Mn2Fe3PdNi4 (P4mm)

The starting structure is that of NiFe (Cmmm), with 2/5 of the Fe replaced by Mn and 1/5 of the Ni replaced by Pd in one ordered arrangement.

Structure relaxed by PBE in the program VASP. Relaxed separately: the machine-learned potential SevenNet-0.

Computing times, on virtual CPUs of a shared server
Method | k-points | One run
PBE (VASP) | 12×12×2 | 4.5 min on 16 CPUs
SevenNet-0 | n/a | under 1 s on 1 CPU
One run is the wall time to compute the 10-atom cell from scratch, at fixed geometry with those k-points, plus any analysis of its bands, orbitals and charges, which differs between methods.

The density of states is a broadened average over interpolated bands, and can be 20% or more from the value at the Fermi level itself. The formation energy's elemental references include antiferromagnetic fcc Mn. The spins were started parallel, and another order may lie lower.

The crystal is tetragonal (P4mm). Its primitive cell in extended XYZ format, in Å:
10
Lattice="1.8727 0 1.8727 1.8727 0 -1.8727 0 17.4912 0" pbc="T T T"
Mn 0 10.599 0
Mn 0 3.288 0
Fe 0 17.379 0
Fe 0 14.003 0
Fe 0 7.201 0
Ni 1.873 15.687 0
Ni 1.873 12.33 0
Ni 1.873 8.873 0
Ni 1.873 1.563 0
Pd 1.873 5.279 0

Property | PBE | SevenNet-0
Formation energy (eV/atom) | −0.021 | 0.043
Spin moment per atom (μB) | 1.84 | n/a
Volume per atom (Å³) | 12.27 | 12.00
Bulk modulus (GPa) | n/a | 134
Density of states at E_F (states/eV per atom) | 0.78 | n/a

It has no band gap in PBE, and the states at the Fermi level are mainly Fe d and Ni d.

At 0 K, SevenNet-0 finds no imaginary vibration at the zone centre.